Computed properties of Ta5Cr2 (R-3m)

Ta5Cr2 was derived from Ta5Mo2 (R-3m) by replacing Mo by Cr.

Method
We optimised the atoms and lattice with plane-wave r2SCAN in VASP, keeping the symmetry. We then ran the hybrid HSE06 (VASP) on the result. For comparison we relaxed it with PBEsol (Quantum ESPRESSO) and the machine-learned potential PET-OMat-S.

Computing times, on virtual CPUs of a shared Intel Xeon server
Method | k-points | One run
r2SCAN (VASP) | 10×10×10 | not given
r2SCAN (GPAW) | 10×10×10 | 14 min on 8 CPUs
PBEsol (Quantum ESPRESSO) | 10×10×10 | not given
rSCAN (VASP) | 10×10×10 | not given
HSE06 (VASP) | 8×8×8 | not given
PET-OMat-S | n/a | under 1 s on 1 CPU
PBEsol+DMFT (w2dynamics) | 10×10×10 | not given
One run is the wall time to compute the 7-atom cell from scratch, at fixed geometry with those k-points, plus any analysis of its bands, orbitals and charges, which differs between methods. HSE06 (VASP) takes its exact exchange from every second k-point along each axis. DMFT's k-points and times are for primitive cells, which can have fewer atoms, and one run covers its bands and all the iterations of its loop.

The properties listed below are for a state with no moment on Cr. HSE06 tends to make a metal's bands too wide and its moments too large, so a GGA is often nearer to measurement. The density of states is a broadened average over interpolated bands, and can be 20% or more from the value at the Fermi level itself.

Structure
data_Ta5Cr2
_symmetry_space_group_name_H-M 'R-3m'
_symmetry_Int_Tables_number 166
_cell_length_a 4.529
_cell_length_b 4.529
_cell_length_c 19.115
_cell_angle_alpha 90
_cell_angle_beta 90
_cell_angle_gamma 120
loop_
_atom_site_label
_atom_site_fract_x
_atom_site_fract_y
_atom_site_fract_z
Cr1 0 0 0.2853
Ta1 0 0 0
Ta2 0 0 0.148
Ta3 0 0 0.4211

Properties
Property | r2SCAN | HSE06 | PBEsol | PET-OMat-S
Formation energy (eV/atom) | 0.113 | n/a | 0.040 | 0.026
Volume per atom (Å³) | 16.17 | n/a | 15.78 | 16.38
Bulk modulus (GPa) | n/a | n/a | n/a | 198
Density of states at E_F (states/eV per atom) | 1.01 | 0.81 | 1.08 | n/a

It has no band gap in r2SCAN, and the states at the Fermi level are mainly Ta d and Cr d. It has none in HSE06 either. Dynamical mean-field theory (PBEsol+DMFT in w2dynamics; U = 4.5 eV and J = 0.7 eV on Cr d) describes the paramagnet at 600 K. Such results depend on U and J. The paramagnet is a Fermi liquid. It has a mass enhancement of 1.1 and no large unscreened d moment.

Stability
At 0 K, PET-OMat-S finds no imaginary vibration in a supercell of 56 atoms. In r2SCAN it is unstable against its elements.